LuTaGe4 (Amm2)

LuTaGe4 was modelled from ScHfGe4 (Amm2) by replacing Sc by Lu, then replacing Hf by Ta.

Structure relaxed by r2SCAN in our DFT code. Relaxed separately: PBEsol (our DFT code), the machine-learned potential PET-OMAD-S and SCAN+rVV10 (VASP).

Computing times, on virtual CPUs of a shared AMD EPYC server
Method | k-points | One run
r2SCAN (our DFT code) | 10×10×5 | 2 min on 1 CPU
PBEsol (our DFT code) | 10×10×5 | 82 s on 1 CPU
r2SCAN+SOC (our DFT code) | 10×10×5 | 1.8 min on 2 CPUs
SCAN+rVV10 (VASP) | 10×10×5 | not given
HSE06 (our DFT code) | 8×8×4 | 57 s on 4 CPUs
PET-OMAD-S | n/a | under 1 s on 1 CPU
One run is the wall time to compute the 6-atom cell from scratch, at fixed geometry with those k-points, plus any analysis of its bands, orbitals and charges, which differs between methods.

SCAN+rVV10 is the meta-GGA SCAN with nonlocal correlation for dispersion forces. The density of states is a broadened average over interpolated bands, and can be 20% or more from the value at the Fermi level itself.

{"space_group": "Amm2 (No. 38)", "abc_angstrom": [3.752, 3.792, 15.209], "angles": [90, 90, 90], "sites": [["Lu", "2a", 0, 0, 0.0018], ["Ge", "2a", 0, 0, 0.652], ["Ge", "2a", 0, 0, 0.3309], ["Ge", "2b", 0.5, 0, 0.4436], ["Ge", "2b", 0.5, 0, 0.1518], ["Ta", "2b", 0.5, 0, 0.7875]]}

At 0 K, r2SCAN finds no imaginary vibration at the zone centre.

Property | Method and value
Formation energy (eV/atom) | r2SCAN gives −0.332, PBEsol gives −0.407, PET-OMAD-S gives −0.421, SCAN+rVV10 gives −0.391
Volume per atom (Å³) | r2SCAN gives 18.03, PBEsol gives 17.58, PET-OMAD-S gives 17.65, SCAN+rVV10 gives 17.44
Bulk modulus (GPa) | PBEsol gives 111, PET-OMAD-S gives 105
Density of states at E_F (states/eV per atom) | r2SCAN gives 0.25, PBEsol gives 0.28, SCAN+rVV10 gives 0.26
Shear modulus (GPa) | PBEsol gives 70, PET-OMAD-S gives 58
Debye temperature from elasticity (K) | PBEsol gives 334, PET-OMAD-S gives 303

It has no band gap in r2SCAN, and the states at the Fermi level are mainly Ta d and Ge p. It has none in HSE06 either. mBEEF in the program VASP has no result, as its relaxation didn't settle in 14 steps.